Relaxed structures: Pd5AlI2

In a sheet of Pd5AlI2, one I atom in 8 was replaced by S, Br or Te. All runs used one cell of 32 atoms, in which the atoms and the in-plane lattice relaxed.

A sheet of Pd5AlI2, relaxed in PBEsol:
32
Lattice="-8.0509 0 0 0 -8.0509 0 0 0 20.2998" pbc="T T F"
I -4.025 -4.025 6.581
I 0 -4.025 6.581
I -4.025 0 6.581
I 0 0 6.581
Pd -4.025 -6.038 8.403
Pd 0 -6.038 8.403
Pd -6.038 -4.025 8.403
Pd -2.013 -4.025 8.403
Pd -4.025 -2.013 8.403
Pd 0 -2.013 8.403
Pd -6.038 0 8.403
Pd -2.013 0 8.403
Al -6.038 -6.038 10.15
Al -2.013 -6.038 10.15
Pd -4.025 -4.025 10.15
Pd 0 -4.025 10.15
Al -6.038 -2.013 10.15
Al -2.013 -2.013 10.15
Pd -4.025 0 10.15
Pd 0 0 10.15
Pd -4.025 -6.038 11.897
Pd 0 -6.038 11.897
Pd -6.038 -4.025 11.897
Pd -2.013 -4.025 11.897
Pd -4.025 -2.013 11.897
Pd 0 -2.013 11.897
Pd -6.038 0 11.897
Pd -2.013 0 11.897
I -4.025 -4.025 13.719
I 0 -4.025 13.719
I -4.025 0 13.719
I 0 0 13.719

S substituting for I in a sheet of Pd5AlI2, 1 in 8, relaxed in PBEsol:
32
Lattice="-7.9931 0 0 0 -7.9931 0 0 0 20.2998" pbc="T T F"
I 0 0 6.493
I -3.997 -3.997 6.566
I 0 -3.997 6.569
I -3.997 0 6.569
Pd -3.997 -6.001 8.398
Pd 0 -6.014 8.396
Pd -6.001 -3.997 8.398
Pd -1.992 -3.997 8.398
Pd -3.997 -1.992 8.398
Pd 0 -1.979 8.396
Pd -6.014 0 8.396
Pd -1.979 0 8.396
Al -5.992 -5.992 10.152
Al -2.001 -5.992 10.152
Pd -3.997 -3.997 10.166
Pd 0 -3.997 10.171
Al -5.992 -2.001 10.152
Al -2.001 -2.001 10.152
Pd -3.997 0 10.171
Pd 0 0 10.175
Pd -3.997 -6.004 11.938
Pd -6.004 -3.997 11.938
Pd -1.99 -3.997 11.938
Pd -3.997 -1.99 11.938
Pd 0 -6.007 11.962
Pd 0 -1.986 11.962
Pd -6.007 0 11.962
Pd -1.986 0 11.962
S 0 0 13.21
I -3.997 -3.997 13.756
I 0 -3.997 13.783
I -3.997 0 13.783

Br substituting for I in a sheet of Pd5AlI2, 1 in 8, relaxed in PBEsol:
32
Lattice="-8.0251 0 0 0 -8.0251 0 0 0 20.2998" pbc="T T F"
I -4.013 -4.013 6.574
I 0 -4.013 6.567
I -4.013 0 6.567
I 0 0 6.577
Pd -4.013 -6.017 8.405
Pd 0 -6.012 8.391
Pd -6.017 -4.013 8.405
Pd -2.008 -4.013 8.405
Pd -4.013 -2.008 8.405
Pd 0 -2.013 8.391
Pd -6.012 0 8.391
Pd -2.013 0 8.391
Pd 0 0 10.134
Al -6.022 -6.022 10.16
Al -2.003 -6.022 10.16
Pd -4.013 -4.013 10.163
Pd 0 -4.013 10.159
Al -6.022 -2.003 10.16
Al -2.003 -2.003 10.16
Pd -4.013 0 10.159
Pd -4.013 -6.022 11.916
Pd 0 -6.029 11.9
Pd -6.022 -4.013 11.916
Pd -2.003 -4.013 11.916
Pd -4.013 -2.003 11.916
Pd 0 -1.996 11.9
Pd -6.029 0 11.9
Pd -1.996 0 11.9
Br 0 0 13.61
I -4.013 -4.013 13.734
I 0 -4.013 13.735
I -4.013 0 13.735

Te substituting for I in a sheet of Pd5AlI2, 1 in 8, relaxed in PBEsol:
32
Lattice="-8.0366 0 0 0 -8.0366 0 0 0 20.2998" pbc="T T F"
I 0 0 6.524
I -4.018 -4.018 6.575
I 0 -4.018 6.581
I -4.018 0 6.581
Pd 0 -6.052 8.415
Pd -4.018 -6.036 8.388
Pd -6.036 -4.018 8.388
Pd -2.001 -4.018 8.388
Pd -4.018 -2.001 8.388
Pd 0 -1.984 8.415
Pd -6.052 0 8.415
Pd -1.984 0 8.415
Al -6.025 -6.025 10.138
Al -2.012 -6.025 10.138
Pd -4.018 -4.018 10.135
Pd 0 -4.018 10.147
Al -6.025 -2.012 10.138
Al -2.012 -2.012 10.138
Pd -4.018 0 10.147
Pd 0 0 10.206
Pd -4.018 -6.025 11.897
Pd 0 -6.008 11.937
Pd -6.025 -4.018 11.897
Pd -2.011 -4.018 11.897
Pd -4.018 -2.011 11.897
Pd 0 -2.028 11.937
Pd -6.008 0 11.937
Pd -2.028 0 11.937
Te 0 0 13.581
I -4.018 -4.018 13.727
I 0 -4.018 13.742
I -4.018 0 13.742
